Crystal record: Sc4Pd3AuAg4 (Imm2)

Sc4Pd3AuAg4 was derived from ScAuAg (I4mm) by replacing 75% of the Au by Pd in an ordered pattern.

We optimised the atoms and lattice with plane-wave r2SCAN in our DFT code, keeping the symmetry. For comparison we relaxed it with the hybrid HSEsol (our DFT code), PBEsol (our DFT code) and the machine-learned potential SevenNet-l3i5.

Computing times, on virtual CPUs of a shared AMD EPYC server
Method | k-points | One run
r2SCAN (our DFT code) | 7×7×7 | 4 min on 1 CPU
PBEsol (our DFT code) | 7×7×7 | 2.9 min on 1 CPU
LAK (VASP) | 7×7×7 | not given
HSEsol (our DFT code) | 7×7×7 | 83 s on 16 CPUs
SevenNet-l3i5 | n/a | under 1 s on 1 CPU
One run is the wall time to compute the 12-atom cell from scratch, at fixed geometry with those k-points, plus any analysis of its bands, orbitals and charges, which differs between methods.

HSEsol tends to make a metal's bands too wide and its moments too large, so a GGA is often nearer to measurement. HSEsol is HSE06's screened hybrid on PBEsol in place of PBE. The density of states is a broadened average over interpolated bands, and can be 20% or more from the value at the Fermi level itself.

{"space_group": "Imm2 (No. 44)", "abc_angstrom": [4.911, 9.825, 8.875], "angles": [90, 90, 90], "sites": [["Sc", "2a", 0, 0, 0.9983], ["Sc", "2b", 0.5, 0, 0.4956], ["Sc", "4d", 0, 0.2471, 0.4968], ["Ag", "4d", 0, 0.2474, 0.1716], ["Ag", "2b", 0.5, 0, 0.1733], ["Ag", "2a", 0, 0, 0.6718], ["Pd", "4d", 0, 0.251, 0.8462], ["Pd", "2a", 0, 0, 0.3457], ["Au", "2b", 0, 0.5, 0.3411]]}

At 0 K, r2SCAN finds no imaginary vibration at the zone centre.

Property | r2SCAN | HSEsol | PBEsol | SevenNet-l3i5
Formation energy (eV/atom) | −0.614 | n/a | −0.605 | −0.632
Volume per atom (Å³) | 17.84 | 17.41 | 17.35 | 18.38
Bulk modulus (GPa) | n/a | n/a | 120 | 106
Density of states within 0.4 eV of E_F (states/eV per atom) | 0.48 | 0.42 | 0.51 | n/a
Shear modulus (GPa) | n/a | n/a | 42 | 28
Debye temperature from elasticity (K) | n/a | n/a | 280 | 233

It has no band gap in r2SCAN. It has none in HSEsol either.